Relaxed structures: Pt2S3Te

Biaxial strain was applied to Pt2S3Te in the (0001) plane. Positive strain is tensile. The atoms and the rest of the lattice relaxed, so that the only stress is the imposed one.

Pt2S3Te (P3m1), relaxed in BEEF-vdW (VASP) (doubtful: it relaxed to a cell whose proportions differ from the given one's by over 8%):
{"group": "P3m1", "cell": {"a": 3.697, "c": 11.613}, "sites": [["Pt", "1a", 0, 0, 0.5148], ["Pt", "1a", 0, 0, 0.977], ["S", "1b", "1/3", "2/3", 0.617], ["S", "1c", "2/3", "1/3", 0.4125], ["S", "1c", "2/3", "1/3", 0.8687], ["Te", "1b", "1/3", "2/3", 0.11]]}

Pt2S3Te (P3m1), relaxed in optB88-vdW (SIESTA):
{"group": "P3m1", "cell": {"a": 3.71, "c": 10.342}, "sites": [["Pt", "1a", 0, 0, 0.518], ["Pt", "1a", 0, 0, 0.9703], ["S", "1b", "1/3", "2/3", 0.6339], ["S", "1c", "2/3", "1/3", 0.4021], ["S", "1c", "2/3", "1/3", 0.8508], ["Te", "1b", "1/3", "2/3", 0.1248]]}

Pt2S3Te (P3m1), -1.5% biaxial strain in the (0001) plane, relaxed in r2SCAN+D3(BJ) (our DFT code):
{"group": "P3m1", "cell": {"a": 3.614, "c": 10.642}, "sites": [["Pt", "1a", 0, 0, 0.5185], ["Pt", "1a", 0, 0, 0.9723], ["S", "1b", "1/3", "2/3", 0.6303], ["S", "1c", "2/3", "1/3", 0.406], ["S", "1c", "2/3", "1/3", 0.8546], ["Te", "1b", "1/3", "2/3", 0.1182]]}

Pt2S3Te (P3m1), -1.5% biaxial strain in the (0001) plane, relaxed in rVV10 (our DFT code):
{"group": "P3m1", "cell": {"a": 3.695, "c": 10.524}, "sites": [["Pt", "1a", 0, 0, 0.5153], ["Pt", "1a", 0, 0, 0.9749], ["S", "1b", "1/3", "2/3", 0.6306], ["S", "1c", "2/3", "1/3", 0.4001], ["S", "1c", "2/3", "1/3", 0.8542], ["Te", "1b", "1/3", "2/3", 0.125]]}

Pt2S3Te (P3m1), -1.5% biaxial strain in the (0001) plane, relaxed in BEEF-vdW (VASP) (doubtful: it relaxed to a cell whose proportions differ from the given one's by over 8%):
{"group": "P3m1", "cell": {"a": 3.64, "c": 12.101}, "sites": [["Pt", "1a", 0, 0, 0.5117], ["Pt", "1a", 0, 0, 0.98], ["S", "1b", "1/3", "2/3", 0.6121], ["S", "1c", "2/3", "1/3", 0.4111], ["S", "1c", "2/3", "1/3", 0.8738], ["Te", "1b", "1/3", "2/3", 0.1112]]}

Pt2S3Te (P3m1), -1.5% biaxial strain in the (0001) plane, relaxed in HSE06+D3(BJ) (our DFT code) (doubtful: it relaxed to a cell whose proportions differ from the given one's by over 8%):
{"group": "P3m1", "cell": {"a": 3.599, "c": 9.691}, "sites": [["Pt", "1a", 0, 0, 0.5138], ["Pt", "1a", 0, 0, 0.9759], ["S", "1b", "1/3", "2/3", 0.6348], ["S", "1c", "2/3", "1/3", 0.3939], ["S", "1c", "2/3", "1/3", 0.8494], ["Te", "1b", "1/3", "2/3", 0.1323]]}

Pt2S3Te (P3m1), -1.5% biaxial strain in the (0001) plane, relaxed in optB88-vdW (SIESTA):
{"group": "P3m1", "cell": {"a": 3.654, "c": 10.636}, "sites": [["Pt", "1a", 0, 0, 0.5208], ["Pt", "1a", 0, 0, 0.9672], ["S", "1b", "1/3", "2/3", 0.6356], ["S", "1c", "2/3", "1/3", 0.4051], ["S", "1c", "2/3", "1/3", 0.8491], ["Te", "1b", "1/3", "2/3", 0.1222]]}

Pt2S3Te (P3m1), +1.5% biaxial strain in the (0001) plane, relaxed in r2SCAN+D3(BJ) (our DFT code):
{"group": "P3m1", "cell": {"a": 3.724, "c": 9.949}, "sites": [["Pt", "1a", 0, 0, 0.5131], ["Pt", "1a", 0, 0, 0.9778], ["S", "1b", "1/3", "2/3", 0.6281], ["S", "1c", "2/3", "1/3", 0.3993], ["S", "1c", "2/3", "1/3", 0.8566], ["Te", "1b", "1/3", "2/3", 0.1251]]}

Pt2S3Te (P3m1), +1.5% biaxial strain in the (0001) plane, relaxed in rVV10 (our DFT code):
{"group": "P3m1", "cell": {"a": 3.808, "c": 9.942}, "sites": [["Pt", "1a", 0, 0, 0.5104], ["Pt", "1a", 0, 0, 0.9803], ["S", "1b", "1/3", "2/3", 0.6279], ["S", "1c", "2/3", "1/3", 0.3945], ["S", "1c", "2/3", "1/3", 0.8568], ["Te", "1b", "1/3", "2/3", 0.1301]]}

Pt2S3Te (P3m1), +1.5% biaxial strain in the (0001) plane, relaxed in BEEF-vdW (VASP) (doubtful: it relaxed to a cell whose proportions differ from the given one's by over 8%):
{"group": "P3m1", "cell": {"a": 3.751, "c": 10.998}, "sites": [["Pt", "1a", 0, 0, 0.5149], ["Pt", "1a", 0, 0, 0.9769], ["S", "1b", "1/3", "2/3", 0.6206], ["S", "1c", "2/3", "1/3", 0.4093], ["S", "1c", "2/3", "1/3", 0.8647], ["Te", "1b", "1/3", "2/3", 0.1136]]}

Pt2S3Te (P3m1), +1.5% biaxial strain in the (0001) plane, relaxed in HSE06+D3(BJ) (our DFT code):
{"group": "P3m1", "cell": {"a": 3.709, "c": 9.187}, "sites": [["Pt", "1a", 0, 0, 0.5089], ["Pt", "1a", 0, 0, 0.981], ["S", "1b", "1/3", "2/3", 0.6312], ["S", "1c", "2/3", "1/3", 0.389], ["S", "1c", "2/3", "1/3", 0.8531], ["Te", "1b", "1/3", "2/3", 0.1369]]}

Pt2S3Te (P3m1), +1.5% biaxial strain in the (0001) plane, relaxed in optB88-vdW (SIESTA):
{"group": "P3m1", "cell": {"a": 3.765, "c": 10.054}, "sites": [["Pt", "1a", 0, 0, 0.5155], ["Pt", "1a", 0, 0, 0.9731], ["S", "1b", "1/3", "2/3", 0.6325], ["S", "1c", "2/3", "1/3", 0.3991], ["S", "1c", "2/3", "1/3", 0.8521], ["Te", "1b", "1/3", "2/3", 0.1276]]}

Pt2S3Te (P3m1), +3% biaxial strain in the (0001) plane, relaxed in r2SCAN+D3(BJ) (our DFT code):
{"group": "P3m1", "cell": {"a": 3.779, "c": 9.62}, "sites": [["Pt", "1a", 0, 0, 0.5098], ["Pt", "1a", 0, 0, 0.9812], ["S", "1b", "1/3", "2/3", 0.6264], ["S", "1c", "2/3", "1/3", 0.395], ["S", "1c", "2/3", "1/3", 0.8582], ["Te", "1b", "1/3", "2/3", 0.1294]]}

Pt2S3Te (P3m1), +3% biaxial strain in the (0001) plane, relaxed in rVV10 (our DFT code):
{"group": "P3m1", "cell": {"a": 3.864, "c": 9.708}, "sites": [["Pt", "1a", 0, 0, 0.5089], ["Pt", "1a", 0, 0, 0.9821], ["S", "1b", "1/3", "2/3", 0.6267], ["S", "1c", "2/3", "1/3", 0.3929], ["S", "1c", "2/3", "1/3", 0.858], ["Te", "1b", "1/3", "2/3", 0.1315]]}

Pt2S3Te (P3m1), +3% biaxial strain in the (0001) plane, relaxed in BEEF-vdW (VASP) (doubtful: it relaxed to a cell whose proportions differ from the given one's by over 8%):
{"group": "P3m1", "cell": {"a": 3.806, "c": 10.466}, "sites": [["Pt", "1a", 0, 0, 0.5116], ["Pt", "1a", 0, 0, 0.98], ["S", "1b", "1/3", "2/3", 0.6205], ["S", "1c", "2/3", "1/3", 0.4035], ["S", "1c", "2/3", "1/3", 0.8645], ["Te", "1b", "1/3", "2/3", 0.1199]]}

Pt2S3Te (P3m1), +3% biaxial strain in the (0001) plane, relaxed in HSE06+D3(BJ) (our DFT code):
{"group": "P3m1", "cell": {"a": 3.763, "c": 8.988}, "sites": [["Pt", "1a", 0, 0, 0.5076], ["Pt", "1a", 0, 0, 0.9823], ["S", "1b", "1/3", "2/3", 0.6297], ["S", "1c", "2/3", "1/3", 0.3881], ["S", "1c", "2/3", "1/3", 0.8545], ["Te", "1b", "1/3", "2/3", 0.1377]]}

Pt2S3Te (P3m1), +3% biaxial strain in the (0001) plane, relaxed in optB88-vdW (SIESTA):
{"group": "P3m1", "cell": {"a": 3.821, "c": 9.76}, "sites": [["Pt", "1a", 0, 0, 0.5127], ["Pt", "1a", 0, 0, 0.9761], ["S", "1b", "1/3", "2/3", 0.631], ["S", "1c", "2/3", "1/3", 0.3959], ["S", "1c", "2/3", "1/3", 0.8535], ["Te", "1b", "1/3", "2/3", 0.1308]]}

Pt2S3Te (P3m1), +3% biaxial strain in the (0001) plane, other dimensions held, relaxed in r2SCAN+D3(BJ) (our DFT code):
{"group": "P3m1", "cell": {"a": 3.779, "c": 10.306}, "sites": [["Pt", "1a", 0, 0, 0.5148], ["Pt", "1a", 0, 0, 0.977], ["S", "1b", "1/3", "2/3", 0.6235], ["S", "1c", "2/3", "1/3", 0.4068], ["S", "1c", "2/3", "1/3", 0.8614], ["Te", "1b", "1/3", "2/3", 0.1165]]}

Pt2S3Te (P3m1), +3% biaxial strain in the (0001) plane, other dimensions held, relaxed in rVV10 (our DFT code):
{"group": "P3m1", "cell": {"a": 3.864, "c": 10.216}, "sites": [["Pt", "1a", 0, 0, 0.5112], ["Pt", "1a", 0, 0, 0.9803], ["S", "1b", "1/3", "2/3", 0.6235], ["S", "1c", "2/3", "1/3", 0.4], ["S", "1c", "2/3", "1/3", 0.8614], ["Te", "1b", "1/3", "2/3", 0.1236]]}

Pt2S3Te (P3m1), +3% biaxial strain in the (0001) plane, other dimensions held, relaxed in BEEF-vdW (VASP) (doubtful: it relaxed to a cell whose proportions differ from the given one's by over 8%):
{"group": "P3m1", "cell": {"a": 3.806, "c": 11.69}, "sites": [["Pt", "1a", 0, 0, 0.5109], ["Pt", "1a", 0, 0, 0.9819], ["S", "1b", "1/3", "2/3", 0.6082], ["S", "1c", "2/3", "1/3", 0.4138], ["S", "1c", "2/3", "1/3", 0.8779], ["Te", "1b", "1/3", "2/3", 0.1073]]}

Pt2S3Te (P3m1), +3% biaxial strain in the (0001) plane, other dimensions held, relaxed in HSE06+D3(BJ) (our DFT code) (doubtful: it relaxed to a cell whose proportions differ from the given one's by over 8%):
{"group": "P3m1", "cell": {"a": 3.763, "c": 9.411}, "sites": [["Pt", "1a", 0, 0, 0.5086], ["Pt", "1a", 0, 0, 0.9819], ["S", "1b", "1/3", "2/3", 0.626], ["S", "1c", "2/3", "1/3", 0.3932], ["S", "1c", "2/3", "1/3", 0.8584], ["Te", "1b", "1/3", "2/3", 0.1318]]}

Pt2S3Te (P3m1), +3% biaxial strain in the (0001) plane, other dimensions held, relaxed in optB88-vdW (SIESTA):
{"group": "P3m1", "cell": {"a": 3.821, "c": 10.341}, "sites": [["Pt", "1a", 0, 0, 0.5167], ["Pt", "1a", 0, 0, 0.9728], ["S", "1b", "1/3", "2/3", 0.6286], ["S", "1c", "2/3", "1/3", 0.4053], ["S", "1c", "2/3", "1/3", 0.8563], ["Te", "1b", "1/3", "2/3", 0.1203]]}
